Tetragonal Pt2Cu7Al3 from first principles

Pt2Cu7Al3 was built from Ni2Cu7Al3 (I-4m2; itself made from Cu3Al by substitution) by replacing Ni by Pt.

How was it computed?
Structure relaxed by r2SCAN in the program VASP. Relaxed separately: the machine-learned potential SevenNet-0.

Computing times, on virtual CPUs of a shared Intel Xeon server
Method | k-points | One run
r2SCAN (VASP) | 9×9×9 | 3.1 min on 16 CPUs
TM (VASP) | 9×9×9 | 5 min on 8 CPUs
SevenNet-0 | n/a | under 1 s on 1 CPU
One run is the wall time to compute the 12-atom cell from scratch, at fixed geometry with those k-points, plus any analysis of its bands, orbitals and charges, which differs between methods.

The density of states is a broadened average over interpolated bands, and can be 20% or more from the value at the Fermi level itself.

What does the calculation predict?
Property | r2SCAN | SevenNet-0
Formation energy (eV/atom) | −0.393 | −0.379
Volume per atom (Å³) | 12.73 | 13.08
Bulk modulus (GPa) | n/a | 139
Density of states within 0.4 eV of E_F (states/eV per atom) | 0.33 | n/a

It has no band gap in r2SCAN. The force field EAM disagrees on the bulk modulus, giving 98 GPa.

What is known of its stability?
At 0 K, SevenNet-0 finds no imaginary vibration in a supercell of 48 atoms.

Where are the atoms?
The crystal is tetragonal (I-4m2). Its primitive cell in fractional coordinates:
a, b, c = 3.693, 3.693, 11.496 Å; α, β, γ = 99.24°, 80.76°, 90°
Al 0.6676 0.3324 0.6648
Al 0 0 0
Al 0.3324 0.6676 0.3352
Pt 0.5 0.5 0
Pt 0.75 0.75 0.5
Cu 0.0865 0.4135 0.8269
Cu 0.9139 0.5861 0.1723
Cu 0.8355 0.1645 0.329
Cu 0.4135 0.0865 0.1731
Cu 0.25 0.25 0.5
Cu 0.1645 0.8355 0.671
Cu 0.5861 0.9139 0.8277